Relaxed structures: VPt2

In VPt2, every Pt atom was replaced by Co, Cu, Ag or Au. Each began in the structure of VPt2, and the atoms and the lattice relaxed within its symmetry.

VPt2 (Immm), relaxed in PBEsol (our DFT code):
{"group": "Immm", "cell": {"a": 2.711, "b": 3.78, "c": 8.302}, "sites": [["Pt", "4i", 0, 0, 0.3393], ["V", "2a", 0, 0, 0]]}

VPt2 (Immm), relaxed in BEEF-vdW (VASP):
{"group": "Immm", "cell": {"a": 2.758, "b": 3.822, "c": 8.459}, "sites": [["Pt", "4i", 0, 0, 0.34], ["V", "2a", 0, 0, 0]]}

VCo2 (Immm), spin-polarized, relaxed in BEEF-vdW (VASP):
{"group": "Immm", "cell": {"a": 2.55, "b": 3.518, "c": 7.674}, "sites": [["Co", "4i", 0, 0, 0.33], ["V", "2a", 0, 0, 0]]}

VCu2 (Immm), relaxed in BEEF-vdW (VASP):
{"group": "Immm", "cell": {"a": 2.488, "b": 3.932, "c": 7.703}, "sites": [["Cu", "4i", 0, 0, 0.3325], ["V", "2a", 0, 0, 0]]}

VCu2 (Immm), relaxed in HSE06 (our DFT code):
{"group": "Immm", "cell": {"a": 2.436, "b": 3.94, "c": 7.581}, "sites": [["Cu", "4i", 0, 0, 0.3322], ["V", "2a", 0, 0, 0]]}

VAg2 (Immm), not the ground state, relaxed in BEEF-vdW (VASP) (doubtful):
{"group": "Immm", "cell": {"a": 2.737, "b": 4.271, "c": 8.495}, "sites": [["Ag", "4i", 0, 0, 0.3349], ["V", "2a", 0, 0, 0]]}

VAg2 (Immm), not the ground state, relaxed in r2SCAN (our DFT code) (doubtful):
{"group": "Immm", "cell": {"a": 2.698, "b": 4.2, "c": 8.327}, "sites": [["Ag", "4i", 0, 0, 0.3345], ["V", "2a", 0, 0, 0]]}

VAg2 (Immm), not the ground state, relaxed in HSE06 (our DFT code) (doubtful):
{"group": "Immm", "cell": {"a": 2.673, "b": 4.257, "c": 8.306}, "sites": [["Ag", "4i", 0, 0, 0.3341], ["V", "2a", 0, 0, 0]]}

VCo2 (Immm), held on the lattice of VPt2, spin-polarized, relaxed in PBEsol (our DFT code) (doubtful):
{"group": "Immm", "cell": {"a": 2.711, "b": 3.78, "c": 8.302}, "sites": [["Co", "4i", 0, 0, 0.3268], ["V", "2a", 0, 0, 0]]}

VCo2 (Immm), held on the lattice of VPt2, spin-polarized, relaxed in BEEF-vdW (VASP) (doubtful):
{"group": "Immm", "cell": {"a": 2.758, "b": 3.822, "c": 8.459}, "sites": [["Co", "4i", 0, 0, 0.329], ["V", "2a", 0, 0, 0]]}

VCo2 (Immm), held on the lattice of VPt2, spin-polarized, relaxed in r2SCAN (our DFT code) (doubtful):
{"group": "Immm", "cell": {"a": 2.724, "b": 3.79, "c": 8.371}, "sites": [["Co", "4i", 0, 0, 0.3313], ["V", "2a", 0, 0, 0]]}
